Relaxed structures: PtCu3

In PtCu3, one Cu atom in 24 (site 2 of 2) was replaced by Li, Pd or Au. All runs used one cell of 32 atoms, in which the atoms and the lattice relaxed.

PtCu3 (I4/mmm), relaxed in HSE06:
{"group": "I4/mmm", "cell": {"a": 3.759, "c": 7.269}, "sites": [["Cu", "2b", 0, 0, 0.5], ["Cu", "4d", 0, 0.5, 0.25], ["Pt", "2a", 0, 0, 0]]}

PtCu3 (I4/mmm), relaxed in HSE12s:
{"group": "I4/mmm", "cell": {"a": 3.766, "c": 7.279}, "sites": [["Cu", "2b", 0, 0, 0.5], ["Cu", "4d", 0, 0.5, 0.25], ["Pt", "2a", 0, 0, 0]]}

Li substituting for Cu (site 2 of 2) in PtCu3 (I4/mmm), 1 in 24, relaxed in r2SCAN:
{"group": "I-4m2", "cell": {"a": 7.451, "c": 14.432}, "sites": [["Cu", "2a", 0, 0, 0], ["Cu", "2b", 0, 0, 0.5], ["Cu", "2c", 0, 0.5, 0.25], ["Cu", "4e", 0, 0, 0.2499], ["Cu", "4f", 0, 0.5, 0.5007], ["Cu", "8g", 0.2495, 0.2495, 0], ["Cu", "8h", 0.2491, 0.2509, 0.25], ["Cu", "8i", 0, 0.249, 0.6243], ["Cu", "8i", 0, 0.2496, 0.1251], ["Li", "2d", 0, 0.5, 0.75], ["Pt", "8i", 0, 0.2505, 0.3752], ["Pt", "8i", 0, 0.2512, 0.8745]]}

Li substituting for Cu (site 2 of 2) in PtCu3 (I4/mmm), 1 in 24, relaxed in PBEsol:
{"group": "I-4m2", "cell": {"a": 7.408, "c": 14.399}, "sites": [["Cu", "2a", 0, 0, 0], ["Cu", "2b", 0, 0, 0.5], ["Cu", "2c", 0, 0.5, 0.25], ["Cu", "4e", 0, 0, 0.2499], ["Cu", "4f", 0, 0.5, 0.5007], ["Cu", "8g", 0.2496, 0.2496, 0], ["Cu", "8h", 0.2493, 0.2507, 0.25], ["Cu", "8i", 0, 0.2491, 0.6245], ["Cu", "8i", 0, 0.2497, 0.1251], ["Li", "2d", 0, 0.5, 0.75], ["Pt", "8i", 0, 0.2504, 0.3751], ["Pt", "8i", 0, 0.2511, 0.8747]]}

Li substituting for Cu (site 2 of 2) in PtCu3 (I4/mmm), 1 in 24, relaxed in HSE06:
{"group": "I-4m2", "cell": {"a": 7.513, "c": 14.545}, "sites": [["Cu", "2a", 0, 0, 0], ["Cu", "2b", 0, 0, 0.5], ["Cu", "2c", 0, 0.5, 0.25], ["Cu", "4e", 0, 0, 0.2497], ["Cu", "4f", 0, 0.5, 0.5004], ["Cu", "8g", 0.2497, 0.2497, 0], ["Cu", "8h", 0.2495, 0.2505, 0.25], ["Cu", "8i", 0, 0.2492, 0.6245], ["Cu", "8i", 0, 0.2496, 0.1252], ["Li", "2d", 0, 0.5, 0.75], ["Pt", "8i", 0, 0.2502, 0.3749], ["Pt", "8i", 0, 0.2514, 0.8748]]}

Li substituting for Cu (site 2 of 2) in PtCu3 (I4/mmm), 1 in 24, relaxed in HSE12s:
{"group": "I-4m2", "cell": {"a": 7.528, "c": 14.572}, "sites": [["Cu", "2a", 0, 0, 0], ["Cu", "2b", 0, 0, 0.5], ["Cu", "2c", 0, 0.5, 0.25], ["Cu", "4e", 0, 0, 0.2497], ["Cu", "4f", 0, 0.5, 0.5003], ["Cu", "8g", 0.2497, 0.2497, 0], ["Cu", "8h", 0.2494, 0.2506, 0.25], ["Cu", "8i", 0, 0.2491, 0.6244], ["Cu", "8i", 0, 0.2496, 0.1252], ["Li", "2d", 0, 0.5, 0.75], ["Pt", "8i", 0, 0.2502, 0.3749], ["Pt", "8i", 0, 0.2515, 0.8748]]}

Pd substituting for Cu (site 2 of 2) in PtCu3 (I4/mmm), 1 in 24, relaxed in r2SCAN:
{"group": "I-4m2", "cell": {"a": 7.439, "c": 14.63}, "sites": [["Cu", "2a", 0, 0, 0], ["Cu", "2b", 0, 0, 0.5], ["Cu", "2c", 0, 0.5, 0.25], ["Cu", "4e", 0, 0, 0.2506], ["Cu", "4f", 0, 0.5, 0.5002], ["Cu", "8g", 0.2492, 0.2492, 0.5], ["Cu", "8h", 0.2488, 0.2512, 0.25], ["Cu", "8i", 0, 0.2495, 0.6228], ["Cu", "8i", 0, 0.2521, 0.1249], ["Pd", "2d", 0, 0.5, 0.75], ["Pt", "8i", 0, 0.2436, 0.8777], ["Pt", "8i", 0, 0.2498, 0.3751]]}

Pd substituting for Cu (site 2 of 2) in PtCu3 (I4/mmm), 1 in 24, relaxed in PBEsol:
{"group": "I-4m2", "cell": {"a": 7.401, "c": 14.571}, "sites": [["Cu", "2a", 0, 0, 0], ["Cu", "2b", 0, 0, 0.5], ["Cu", "2c", 0, 0.5, 0.25], ["Cu", "4e", 0, 0, 0.2506], ["Cu", "4f", 0, 0.5, 0.5002], ["Cu", "8g", 0.2494, 0.2494, 0.5], ["Cu", "8h", 0.2488, 0.2512, 0.25], ["Cu", "8i", 0, 0.2495, 0.6229], ["Cu", "8i", 0, 0.252, 0.1248], ["Pd", "2d", 0, 0.5, 0.75], ["Pt", "8i", 0, 0.244, 0.8774], ["Pt", "8i", 0, 0.2498, 0.3752]]}

Pd substituting for Cu (site 2 of 2) in PtCu3 (I4/mmm), 1 in 24, relaxed in HSE06:
{"group": "I-4m2", "cell": {"a": 7.507, "c": 14.7}, "sites": [["Cu", "2a", 0, 0, 0], ["Cu", "2b", 0, 0, 0.5], ["Cu", "2c", 0, 0.5, 0.25], ["Cu", "4e", 0, 0, 0.2507], ["Cu", "4f", 0, 0.5, 0.5003], ["Cu", "8g", 0.2494, 0.2494, 0.5], ["Cu", "8h", 0.2493, 0.2507, 0.25], ["Cu", "8i", 0, 0.2496, 0.6231], ["Cu", "8i", 0, 0.2518, 0.1248], ["Pd", "2d", 0, 0.5, 0.75], ["Pt", "8i", 0, 0.2438, 0.8773], ["Pt", "8i", 0, 0.25, 0.3752]]}

Pd substituting for Cu (site 2 of 2) in PtCu3 (I4/mmm), 1 in 24, relaxed in HSE12s:
{"group": "I-4m2", "cell": {"a": 7.526, "c": 14.713}, "sites": [["Cu", "2a", 0, 0, 0], ["Cu", "2b", 0, 0, 0.5], ["Cu", "2c", 0, 0.5, 0.25], ["Cu", "4e", 0, 0, 0.2507], ["Cu", "4f", 0, 0.5, 0.5004], ["Cu", "8g", 0.2494, 0.2494, 0.5], ["Cu", "8h", 0.2496, 0.2504, 0.25], ["Cu", "8i", 0, 0.2498, 0.6232], ["Cu", "8i", 0, 0.2519, 0.1248], ["Pd", "2d", 0, 0.5, 0.75], ["Pt", "8i", 0, 0.2436, 0.8773], ["Pt", "8i", 0, 0.25, 0.3752]]}

Au substituting for Cu (site 2 of 2) in PtCu3 (I4/mmm), 1 in 24, relaxed in r2SCAN:
{"group": "I-4m2", "cell": {"a": 7.467, "c": 14.62}, "sites": [["Au", "2d", 0, 0.5, 0.75], ["Cu", "2a", 0, 0, 0], ["Cu", "2b", 0, 0, 0.5], ["Cu", "2c", 0, 0.5, 0.25], ["Cu", "4e", 0, 0, 0.2508], ["Cu", "4f", 0, 0.5, 0.5004], ["Cu", "8g", 0.2489, 0.2489, 0.5], ["Cu", "8h", 0.2461, 0.2539, 0.25], ["Cu", "8i", 0, 0.2481, 0.622], ["Cu", "8i", 0, 0.253, 0.1245], ["Pt", "8i", 0, 0.2412, 0.8785], ["Pt", "8i", 0, 0.2499, 0.3755]]}

Au substituting for Cu (site 2 of 2) in PtCu3 (I4/mmm), 1 in 24, relaxed in PBEsol:
{"group": "I-4m2", "cell": {"a": 7.425, "c": 14.573}, "sites": [["Au", "2d", 0, 0.5, 0.75], ["Cu", "2a", 0, 0, 0], ["Cu", "2b", 0, 0, 0.5], ["Cu", "2c", 0, 0.5, 0.25], ["Cu", "4e", 0, 0, 0.2509], ["Cu", "4f", 0, 0.5, 0.5005], ["Cu", "8g", 0.249, 0.249, 0.5], ["Cu", "8h", 0.2462, 0.2538, 0.25], ["Cu", "8i", 0, 0.2482, 0.6221], ["Cu", "8i", 0, 0.2529, 0.1245], ["Pt", "8i", 0, 0.2415, 0.8782], ["Pt", "8i", 0, 0.25, 0.3755]]}

Au substituting for Cu (site 2 of 2) in PtCu3 (I4/mmm), 1 in 24, relaxed in HSE06:
{"group": "I-4m2", "cell": {"a": 7.542, "c": 14.672}, "sites": [["Au", "2d", 0, 0.5, 0.75], ["Cu", "2a", 0, 0, 0], ["Cu", "2b", 0, 0, 0.5], ["Cu", "2c", 0, 0.5, 0.25], ["Cu", "4e", 0, 0, 0.2509], ["Cu", "4f", 0, 0.5, 0.5006], ["Cu", "8g", 0.2492, 0.2492, 0.5], ["Cu", "8h", 0.2467, 0.2533, 0.25], ["Cu", "8i", 0, 0.2479, 0.6224], ["Cu", "8i", 0, 0.2525, 0.1244], ["Pt", "8i", 0, 0.2418, 0.878], ["Pt", "8i", 0, 0.2504, 0.3756]]}

Au substituting for Cu (site 2 of 2) in PtCu3 (I4/mmm), 1 in 24, relaxed in HSE12s:
{"group": "I-4m2", "cell": {"a": 7.555, "c": 14.7}, "sites": [["Au", "2d", 0, 0.5, 0.75], ["Cu", "2a", 0, 0, 0], ["Cu", "2b", 0, 0, 0.5], ["Cu", "2c", 0, 0.5, 0.25], ["Cu", "4e", 0, 0, 0.251], ["Cu", "4f", 0, 0.5, 0.5007], ["Cu", "8g", 0.2492, 0.2492, 0.5], ["Cu", "8h", 0.2468, 0.2532, 0.25], ["Cu", "8i", 0, 0.2479, 0.6225], ["Cu", "8i", 0, 0.2525, 0.1243], ["Pt", "8i", 0, 0.2418, 0.8779], ["Pt", "8i", 0, 0.2504, 0.3757]]}
